Relaxed structures: VTaCSe2

Sheets with different numbers of (0001) layers were taken from layered VTaCSe2, stacked as in the bulk. Each sheet stands free in vacuum, and its atoms and in-plane lattice relaxed.

A sheet of VTaCSe2 (P3m1), 1 layer, relaxed in r2SCAN+D3(BJ):
5
Lattice="3.2258 0 0 -1.6129 2.7936 0 0 0 18.7713" pbc="T T F"
Se 0 0 6.543
V 1.613 0.931 8.218
C 0 1.862 9.249
Ta 0 0 10.417
Se 1.613 0.931 12.226

A sheet of VTaCSe2 (P3m1), 1 layer, relaxed in rVV10:
5
Lattice="3.2672 0 0 -1.6336 2.8295 0 0 0 18.7713" pbc="T T F"
Se 0 0 6.497
V 1.634 0.943 8.212
C 0 1.886 9.246
Ta 0 0 10.425
Se 1.634 0.943 12.272

A sheet of VTaCSe2 (P3m1), 2 layers, relaxed in r2SCAN+D3(BJ):
10
Lattice="3.2252 0 0 -1.6126 2.7931 0 0 0 27.7578" pbc="T T F"
Se 0 0 6.595
V 1.613 0.931 8.27
C 0 1.862 9.3
Ta 0 0 10.47
Se 1.613 0.931 12.277
Se 0 0 15.481
V 1.613 0.931 17.152
C 0 1.862 18.183
Ta 0 0 19.35
Se 1.613 0.931 21.159

A sheet of VTaCSe2 (P3m1), 2 layers, relaxed in rVV10:
10
Lattice="3.2684 0 0 -1.6342 2.8305 0 0 0 27.7578" pbc="T T F"
Se 0 0 6.488
V 1.634 0.943 8.201
C 0 1.887 9.237
Ta 0 0 10.417
Se 1.634 0.943 12.264
Se 0 0 15.494
V 1.634 0.943 17.206
C 0 1.887 18.243
Ta 0 0 19.42
Se 1.634 0.943 21.267
